Relaxed structures: Nb2O5

In Nb2O5, one Nb atom in 8 was replaced by Y or Lu. All runs used one cell of 28 atoms, in which the atoms and the lattice relaxed.

Y substituting for Nb in Nb2O5 (C2/c), 1 in 8, spin-polarized, relaxed in r2SCAN:
28
Lattice="-6.4566 2.458 0.0423 1.5223 4.971 -5.5267 1.498 -4.9233 -5.4897" pbc="T T T"
Nb -1.977 1.324 -9.601
O -3.782 1.994 -9.461
O -0.207 0.309 -8.991
O -2.729 -0.291 -8.393
O 0.897 2.717 -8.123
O -1.598 2.017 -7.666
Nb -2.783 -1.21 -6.858
O 1.632 0.362 -6.873
Nb 0.017 1.221 -6.842
Y -2.834 3.621 -6.804
O -1.039 -0.312 -6.129
O -0.824 4.714 -6.115
O -3.464 0.399 -5.731
O -3.59 5.334 -5.629
O 0.054 -2.651 -5.348
O 0.034 2.269 -5.339
O -2.467 -2.112 -4.789
O -2.448 2.829 -4.693
Nb -3.552 1.357 -4.182
Nb -0.707 -1.27 -4.09
O 1.081 -0.525 -4.092
Nb -0.609 3.756 -4.083
O -1.792 0.307 -3.388
O -3.952 -0.22 -3.109
O -0.699 2.695 -2.624
O -3.233 2.172 -2.031
O 0.371 0.6 -1.351
Nb -1.452 1.212 -1.346

Y substituting for Nb in Nb2O5 (C2/c), 1 in 8, spin-polarized, relaxed in PBEsol:
28
Lattice="-6.4629 2.4629 0.0239 1.4971 4.9516 -5.4889 1.4886 -4.9211 -5.4633" pbc="T T T"
Nb -2.017 1.309 -9.546
O -3.819 1.975 -9.432
O -0.242 0.3 -8.945
O -2.748 -0.283 -8.344
O 0.832 2.698 -8.096
O -1.637 2.003 -7.63
O 1.617 0.361 -6.854
Nb -2.798 -1.217 -6.808
Nb -0.011 1.201 -6.828
Y -2.854 3.606 -6.768
O -1.06 -0.319 -6.102
O -0.854 4.692 -6.071
O -3.496 0.382 -5.687
O -3.609 5.309 -5.602
O 0.039 -2.648 -5.334
O 0.006 2.267 -5.332
O -2.486 -2.103 -4.778
O -2.464 2.819 -4.67
Nb -0.716 -1.271 -4.108
O 1.061 -0.515 -4.069
Nb -3.585 1.358 -4.144
Nb -0.636 3.75 -4.085
O -1.786 0.325 -3.377
O -3.902 -0.201 -3.067
O -0.719 2.67 -2.626
O -3.245 2.17 -2.027
Nb -1.454 1.205 -1.358
O -6.098 3.064 -1.308

Lu substituting for Nb in Nb2O5 (C2/c), 1 in 8, spin-polarized, relaxed in r2SCAN:
28
Lattice="-6.4413 2.4498 0.0069 1.4901 4.9587 -5.5102 1.4617 -4.9138 -5.4768" pbc="T T T"
Nb -2.024 1.314 -9.599
O -3.83 1.973 -9.516
O -0.245 0.314 -8.971
O -2.766 -0.272 -8.383
O 0.815 2.729 -8.119
O -1.651 2.035 -7.651
Nb -2.821 -1.22 -6.859
O 1.662 0.414 -6.885
Nb 0.014 1.208 -6.862
Lu -2.819 3.613 -6.749
O -1.047 -0.312 -6.144
O -0.871 4.687 -6.128
O -3.489 0.368 -5.709
O -3.576 5.303 -5.635
O 0.011 -2.649 -5.354
O 0.009 2.25 -5.354
O -2.499 -2.102 -4.798
O -2.476 2.813 -4.703
Nb -3.555 1.329 -4.168
Nb -0.738 -1.239 -4.1
O 1.064 -0.531 -4.084
Nb -0.625 3.738 -4.099
O -1.825 0.296 -3.397
O -4.084 -0.234 -3.063
O -0.704 2.688 -2.634
O -3.242 2.164 -2.039
O 0.361 0.588 -1.361
Nb -1.459 1.211 -1.363

Lu substituting for Nb in Nb2O5 (C2/c), 1 in 8, spin-polarized, relaxed in PBEsol:
28
Lattice="-6.4505 2.4622 -0.0101 1.4639 4.9471 -5.4699 1.458 -4.9161 -5.4432" pbc="T T T"
Nb -2.062 1.307 -9.527
O -3.866 1.963 -9.464
O -0.279 0.308 -8.918
O -2.788 -0.27 -8.326
O 0.762 2.718 -8.086
O -1.688 2.023 -7.607
O 1.64 0.425 -6.86
Nb -2.833 -1.219 -6.798
Nb -0.029 1.195 -6.838
Lu -2.843 3.607 -6.726
O -1.073 -0.323 -6.113
O -0.9 4.672 -6.076
O -3.529 0.355 -5.66
O -3.592 5.285 -5.597
O 0.006 -2.655 -5.328
O -0.02 2.256 -5.339
O -2.514 -2.095 -4.78
O -2.492 2.813 -4.682
Nb -0.741 -1.254 -4.117
O 1.039 -0.506 -4.068
Nb -3.6 1.35 -4.131
Nb -0.658 3.74 -4.097
O -1.816 0.322 -3.384
O -3.983 -0.187 -3.009
O -0.734 2.665 -2.633
O -3.255 2.164 -2.04
Nb -1.457 1.199 -1.373
O 0.354 0.585 -1.337
